Relaxed structures: Ba2CuFeO3S

Biaxial strain was applied to Ba2CuFeO3S in the (100) plane. Positive strain is tensile. The atoms and the rest of the lattice relaxed, so that the only stress is the imposed one.

Ba2CuFeO3S (P4/nmm), spin-polarized, relaxed in r2SCAN (VASP):
{"group": "P4/nmm", "origin": 2, "cell": {"a": 4.01, "c": 16.51}, "sites": [["Ba", "2c", 0.25, 0.25, 0.5899], ["Ba", "2c", 0.25, 0.25, 0.8202], ["Cu", "2a", 0.25, 0.75, 0], ["Fe", "2c", 0.25, 0.25, 0.3095], ["O", "2c", 0.25, 0.25, 0.4241], ["O", "4f", 0.25, 0.75, 0.2889], ["S", "2c", 0.25, 0.25, 0.0805]]}

Ba2CuFeO3S (P4/nmm), -1.2% biaxial strain in the (100) plane, spin-polarized, relaxed in r2SCAN (VASP):
{"group": "Pmmn", "origin": 2, "cell": {"a": 3.962, "b": 4.052, "c": 16.314}, "sites": [["Ba", "2b", 0.25, 0.75, 0.1787], ["Ba", "2b", 0.25, 0.75, 0.4101], ["Cu", "2a", 0.25, 0.25, 0.0005], ["Fe", "2b", 0.25, 0.75, 0.6916], ["O", "2a", 0.25, 0.25, 0.2871], ["O", "2a", 0.25, 0.25, 0.7108], ["O", "2b", 0.25, 0.75, 0.5758], ["S", "2b", 0.25, 0.75, 0.9193]]}

Ba2CuFeO3S (P4/nmm), -1.2% biaxial strain in the (100) plane, spin-polarized, relaxed in PBEsol (VASP):
{"group": "Pmmn", "origin": 2, "cell": {"a": 3.906, "b": 3.993, "c": 16.122}, "sites": [["Ba", "2b", 0.25, 0.75, 0.178], ["Ba", "2b", 0.25, 0.75, 0.4099], ["Cu", "2a", 0.25, 0.25, 0], ["Fe", "2b", 0.25, 0.75, 0.6933], ["O", "2a", 0.25, 0.25, 0.2867], ["O", "2a", 0.25, 0.25, 0.7108], ["O", "2b", 0.25, 0.75, 0.5757], ["S", "2b", 0.25, 0.75, 0.9186]]}

Ba2CuFeO3S (P4/nmm), -2.4% biaxial strain in the (100) plane, spin-polarized, relaxed in r2SCAN (VASP):
{"group": "Pmmn", "origin": 2, "cell": {"a": 3.914, "b": 4.098, "c": 16.116}, "sites": [["Ba", "2b", 0.25, 0.75, 0.1776], ["Ba", "2b", 0.25, 0.75, 0.4101], ["Cu", "2a", 0.25, 0.25, 0.0007], ["Fe", "2b", 0.25, 0.75, 0.6925], ["O", "2a", 0.25, 0.25, 0.2852], ["O", "2a", 0.25, 0.25, 0.7106], ["O", "2b", 0.25, 0.75, 0.5757], ["S", "2b", 0.25, 0.75, 0.9189]]}

Ba2CuFeO3S (P4/nmm), -2.4% biaxial strain in the (100) plane, spin-polarized, relaxed in PBEsol (VASP):
{"group": "Pmmn", "origin": 2, "cell": {"a": 3.858, "b": 4.034, "c": 15.927}, "sites": [["Ba", "2b", 0.25, 0.75, 0.177], ["Ba", "2b", 0.25, 0.75, 0.41], ["Cu", "2a", 0.25, 0.25, 0.9999], ["Fe", "2b", 0.25, 0.75, 0.6944], ["O", "2a", 0.25, 0.25, 0.2848], ["O", "2a", 0.25, 0.25, 0.7106], ["O", "2b", 0.25, 0.75, 0.5755], ["S", "2b", 0.25, 0.75, 0.9182]]}

Ba2CuFeO3S (P4/nmm), -3.6% biaxial strain in the (100) plane, spin-polarized, relaxed in r2SCAN (VASP):
{"group": "Pmmn", "origin": 2, "cell": {"a": 3.866, "b": 4.148, "c": 15.918}, "sites": [["Ba", "2b", 0.25, 0.75, 0.1765], ["Ba", "2b", 0.25, 0.75, 0.41], ["Cu", "2a", 0.25, 0.25, 0.0007], ["Fe", "2b", 0.25, 0.75, 0.6938], ["O", "2a", 0.25, 0.25, 0.2829], ["O", "2a", 0.25, 0.25, 0.7106], ["O", "2b", 0.25, 0.75, 0.5758], ["S", "2b", 0.25, 0.75, 0.9185]]}

Ba2CuFeO3S (P4/nmm), -3.6% biaxial strain in the (100) plane, spin-polarized, relaxed in PBEsol (VASP):
{"group": "Pmmn", "origin": 2, "cell": {"a": 3.811, "b": 4.078, "c": 15.731}, "sites": [["Ba", "2b", 0.25, 0.75, 0.176], ["Ba", "2b", 0.25, 0.75, 0.41], ["Cu", "2a", 0.25, 0.25, 0.9997], ["Fe", "2b", 0.25, 0.75, 0.6957], ["O", "2a", 0.25, 0.25, 0.2828], ["O", "2a", 0.25, 0.25, 0.7107], ["O", "2b", 0.25, 0.75, 0.5755], ["S", "2b", 0.25, 0.75, 0.9178]]}

Ba2CuFeO3S (P4/nmm), -3.6% biaxial strain in the (100) plane, other dimensions held, spin-polarized, relaxed in r2SCAN (VASP):
{"group": "Pmmn", "origin": 2, "cell": {"a": 3.866, "b": 4.01, "c": 15.918}, "sites": [["Ba", "2b", 0.25, 0.75, 0.1761], ["Ba", "2b", 0.25, 0.75, 0.4107], ["Cu", "2a", 0.25, 0.25, 0.9997], ["Fe", "2b", 0.25, 0.75, 0.694], ["O", "2a", 0.25, 0.25, 0.2844], ["O", "2a", 0.25, 0.25, 0.7117], ["O", "2b", 0.25, 0.75, 0.5756], ["S", "2b", 0.25, 0.75, 0.9179]]}

Ba2CuFeO3S (P4/nmm), -3.6% biaxial strain in the (100) plane, other dimensions held, spin-polarized, relaxed in PBEsol (VASP):
{"group": "Pmmn", "origin": 2, "cell": {"a": 3.811, "b": 3.953, "c": 15.731}, "sites": [["Ba", "2b", 0.25, 0.75, 0.1757], ["Ba", "2b", 0.25, 0.75, 0.4109], ["Cu", "2a", 0.25, 0.25, 0.9994], ["Fe", "2b", 0.25, 0.75, 0.6964], ["O", "2a", 0.25, 0.25, 0.2845], ["O", "2a", 0.25, 0.25, 0.7117], ["O", "2b", 0.25, 0.75, 0.5754], ["S", "2b", 0.25, 0.75, 0.9171]]}
